Monoclinic MgCd3HgTe5 from first principles

The starting structure is that of CdTe (F-43m), with 1/5 of the Cd replaced by Hg and 1/5 of the Cd replaced by Mg in one ordered arrangement.

Method
VASP relaxed the cell in r2SCAN, with PBE PAW potentials (Mg, Cd, Te, Hg), a 450 eV cutoff, Gaussian smearing of 0.02 eV. That geometry also served for the hybrid HSE06 (VASP). A copy was also relaxed with PBEsol (VASP).

Computing times, on virtual CPUs of a shared Intel Xeon server
Method | k-points | One run
r2SCAN (VASP) | 5×5×5 | not given
r2SCAN (GPAW) | 5×5×5 | 8.8 min on 8 CPUs
PBEsol (VASP) | 5×5×5 | not given
rMS-RPBEl (VASP) | 5×5×5 | not given
HSE06 (VASP) | 3×3×3 | not given
One run is the wall time to compute the 10-atom cell from scratch, at fixed geometry with those k-points, plus any analysis of its bands, orbitals and charges, which differs between methods.

Spin-orbit coupling is left out of the properties listed below, though the crystal holds Hg and Te.

Structure
The crystal is monoclinic (Cm). Its primitive cell in POSCAR format:
MgCd3HgTe5
1.0
0 4.6372 0
-1.7776 0 6.2849
12.008 -2.3186 0.0027
Mg Cd Te Hg
1 3 5 1
Direct
0.8 0.8024 0.6
0.6007 0.6004 0.2015
0.2008 0.2012 0.4016
0.3992 0.3992 0.7983
0.4999 0.2522 0.9998
0.1003 0.8507 0.2007
0.7018 0.454 0.4036
0.2999 0.0417 0.5999
0.898 0.6492 0.796
0.9993 0.9989 0.9986

Stability
At 0 K, PBEsol finds no imaginary vibration at the zone centre.

Properties
Property | Method and value
Band gap (eV) | r2SCAN gives 1.01, HSE06 gives 1.39, PBEsol gives 0.57
Formation energy (eV/atom) | r2SCAN gives −0.584, PBEsol gives −0.415
Volume per atom (Å³) | r2SCAN gives 35.00, PBEsol gives 34.13
Bulk modulus (GPa) | PBEsol gives 40
Harmonic-mean electron mass (m_e) | r2SCAN gives 0.096, PBEsol gives 0.058

In r2SCAN the gap is direct; the valence edge is mainly Te p; the conduction edge is mainly Te s, Cd s and Hg s.